Relaxed structures: Ca3Sc3Sn2TaO14

Hydrostatic pressure was applied to Ca3Sc3Sn2TaO14. The atoms and the lattice relaxed at each pressure.

Ca3Sc3Sn2TaO14 (P321), at 3 GPa, relaxed in HSE06 (VASP):
{"group": "P321", "cell": {"a": 8.305, "c": 5.271}, "sites": [["Ca", "3e", 0, 0.4223, 0], ["O", "2d", "1/3", "2/3", 0.1805], ["O", "6g", 0.032, 0.1973, 0.2427], ["O", "6g", 0.1201, 0.6603, 0.7087], ["Sc", "3f", 0, 0.7735, 0.5], ["Sn", "2d", "1/3", "2/3", 0.5447], ["Ta", "1a", 0, 0, 0]]}

Ca3Sc3Sn2TaO14 (P321), at 3 GPa, relaxed in PBEsol (VASP):
{"group": "P321", "cell": {"a": 8.246, "c": 5.26}, "sites": [["Ca", "3e", 0, 0.4219, 0], ["O", "2d", "1/3", "2/3", 0.1737], ["O", "6g", 0.0311, 0.1986, 0.2436], ["O", "6g", 0.1181, 0.6593, 0.7122], ["Sc", "3f", 0, 0.774, 0.5], ["Sn", "2d", "1/3", "2/3", 0.5413], ["Ta", "1a", 0, 0, 0]]}

Ca3Sc3Sn2TaO14 (P321), at 3 GPa, relaxed in r2SCAN (VASP):
{"group": "P321", "cell": {"a": 8.294, "c": 5.284}, "sites": [["Ca", "3e", 0, 0.4218, 0], ["O", "2d", "1/3", "2/3", 0.1772], ["O", "6g", 0.0317, 0.1981, 0.243], ["O", "6g", 0.1198, 0.6604, 0.7107], ["Sc", "3f", 0, 0.7736, 0.5], ["Sn", "2d", "1/3", "2/3", 0.5428], ["Ta", "1a", 0, 0, 0]]}

Ca3Sc3Sn2TaO14 (P321), at 6 GPa, relaxed in HSE06 (VASP):
{"group": "P321", "cell": {"a": 8.225, "c": 5.245}, "sites": [["Ca", "3e", 0, 0.4224, 0], ["O", "2d", "1/3", "2/3", 0.1781], ["O", "6g", 0.0308, 0.1981, 0.2433], ["O", "6g", 0.1191, 0.6594, 0.7104], ["Sc", "3f", 0, 0.7736, 0.5], ["Sn", "2d", "1/3", "2/3", 0.5432], ["Ta", "1a", 0, 0, 0]]}

Ca3Sc3Sn2TaO14 (P321), at 6 GPa, relaxed in PBEsol (VASP):
{"group": "P321", "cell": {"a": 8.165, "c": 5.236}, "sites": [["Ca", "3e", 0, 0.422, 0], ["O", "2d", "1/3", "2/3", 0.171], ["O", "6g", 0.03, 0.1996, 0.2442], ["O", "6g", 0.1173, 0.6585, 0.7136], ["Sc", "3f", 0, 0.774, 0.5], ["Sn", "2d", "1/3", "2/3", 0.5394], ["Ta", "1a", 0, 0, 0]]}

Ca3Sc3Sn2TaO14 (P321), at 6 GPa, relaxed in r2SCAN (VASP):
{"group": "P321", "cell": {"a": 8.215, "c": 5.259}, "sites": [["Ca", "3e", 0, 0.422, 0], ["O", "2d", "1/3", "2/3", 0.1748], ["O", "6g", 0.0306, 0.1989, 0.2436], ["O", "6g", 0.1188, 0.6596, 0.7122], ["Sc", "3f", 0, 0.7737, 0.5], ["Sn", "2d", "1/3", "2/3", 0.5413], ["Ta", "1a", 0, 0, 0]]}

Ca3Sc3Sn2TaO14 (P321), at 12 GPa, relaxed in HSE06 (VASP):
{"group": "P321", "cell": {"a": 8.086, "c": 5.203}, "sites": [["Ca", "3e", 0, 0.4226, 0], ["O", "2d", "1/3", "2/3", 0.1735], ["O", "6g", 0.0292, 0.1997, 0.2442], ["O", "6g", 0.1176, 0.6581, 0.7128], ["Sc", "3f", 0, 0.7737, 0.5], ["Sn", "2d", "1/3", "2/3", 0.54], ["Ta", "1a", 0, 0, 0]]}

Ca3Sc3Sn2TaO14 (P321), at 12 GPa, relaxed in PBEsol (VASP):
{"group": "P321", "cell": {"a": 8.024, "c": 5.197}, "sites": [["Ca", "3e", 0, 0.4223, 0], ["O", "2d", "1/3", "2/3", 0.166], ["O", "6g", 0.0287, 0.2014, 0.245], ["O", "6g", 0.1161, 0.6573, 0.7158], ["Sc", "3f", 0, 0.7741, 0.5], ["Sn", "2d", "1/3", "2/3", 0.5354], ["Ta", "1a", 0, 0, 0]]}

Ca3Sc3Sn2TaO14 (P321), at 12 GPa, relaxed in r2SCAN (VASP):
{"group": "P321", "cell": {"a": 8.077, "c": 5.218}, "sites": [["Ca", "3e", 0, 0.4223, 0], ["O", "2d", "1/3", "2/3", 0.1701], ["O", "6g", 0.0293, 0.2006, 0.2444], ["O", "6g", 0.1175, 0.6585, 0.7146], ["Sc", "3f", 0, 0.7738, 0.5], ["Sn", "2d", "1/3", "2/3", 0.5378], ["Ta", "1a", 0, 0, 0]]}
